Relaxed structures: MoB2

In MoB2, one Mo atom in 8 was replaced by Mg or Zr. All runs used one cell of 24 atoms, in which the atoms and the lattice relaxed.

Mg substituting for Mo in MoB2 (R-3m), 1 in 8, relaxed in r2SCAN:
{"group": "R3m", "cell": {"a": 6.027, "c": 20.995}, "sites": [["B", "3a", 0, 0, 0.1695], ["B", "3a", 0, 0, 0.3176], ["B", "3a", 0, 0, 0.6834], ["B", "3a", 0, 0, 0.8322], ["B", "9b", 0.0005, 0.5003, 0.6806], ["B", "9b", 0.1667, 0.3334, 0.4997], ["B", "9b", 0.1678, 0.3356, 0.1658], ["B", "9b", 0.1691, 0.3382, 0.654], ["Mg", "3a", 0, 0, 0.5786], ["Mo", "3a", 0, 0, 0.4247], ["Mo", "9b", 0.0007, 0.5003, 0.5742], ["Mo", "9b", 0.1696, 0.3391, 0.757]]}

Mg substituting for Mo in MoB2 (R-3m), 1 in 8, relaxed in PBEsol:
{"group": "R3m", "cell": {"a": 6.002, "c": 20.912}, "sites": [["B", "3a", 0, 0, 0.1678], ["B", "3a", 0, 0, 0.3162], ["B", "3a", 0, 0, 0.6826], ["B", "3a", 0, 0, 0.8307], ["B", "9b", 0.0001, 0.5, 0.8337], ["B", "9b", 0.002, 0.501, 0.1677], ["B", "9b", 0.0054, 0.5027, 0.6796], ["B", "9b", 0.1668, 0.3335, 0.6524], ["Mg", "3a", 0, 0, 0.4214], ["Mo", "3a", 0, 0, 0.5753], ["Mo", "9b", 0.005, 0.5025, 0.5762], ["Mo", "9b", 0.1671, 0.3341, 0.7591]]}

Zr substituting for Mo in MoB2 (R-3m), 1 in 8, relaxed in r2SCAN:
{"group": "R3m", "cell": {"a": 6.052, "c": 21.194}, "sites": [["B", "3a", 0, 0, 0.1694], ["B", "3a", 0, 0, 0.318], ["B", "3a", 0, 0, 0.6849], ["B", "3a", 0, 0, 0.8325], ["B", "9b", 0.0006, 0.5003, 0.8309], ["B", "9b", 0.1668, 0.3336, 0.0145], ["B", "9b", 0.168, 0.3361, 0.4987], ["B", "9b", 0.1697, 0.3394, 0.6547], ["Mo", "3a", 0, 0, 0.4231], ["Mo", "9b", 0.1669, 0.3338, 0.9088], ["Mo", "9b", 0.1692, 0.3384, 0.7578], ["Zr", "3a", 0, 0, 0.5762]]}

Zr substituting for Mo in MoB2 (R-3m), 1 in 8, relaxed in PBEsol:
{"group": "R3m", "cell": {"a": 6.025, "c": 21.088}, "sites": [["B", "3a", 0, 0, 0.1676], ["B", "3a", 0, 0, 0.3151], ["B", "3a", 0, 0, 0.6822], ["B", "3a", 0, 0, 0.8308], ["B", "9b", 0.0004, 0.5002, 0.3186], ["B", "9b", 0.0025, 0.5013, 0.8344], ["B", "9b", 0.0061, 0.503, 0.6791], ["B", "9b", 0.167, 0.3339, 0.5024], ["Mo", "3a", 0, 0, 0.5767], ["Mo", "9b", 0.0002, 0.5001, 0.4246], ["Mo", "9b", 0.0045, 0.5022, 0.5754], ["Zr", "3a", 0, 0, 0.4241]]}
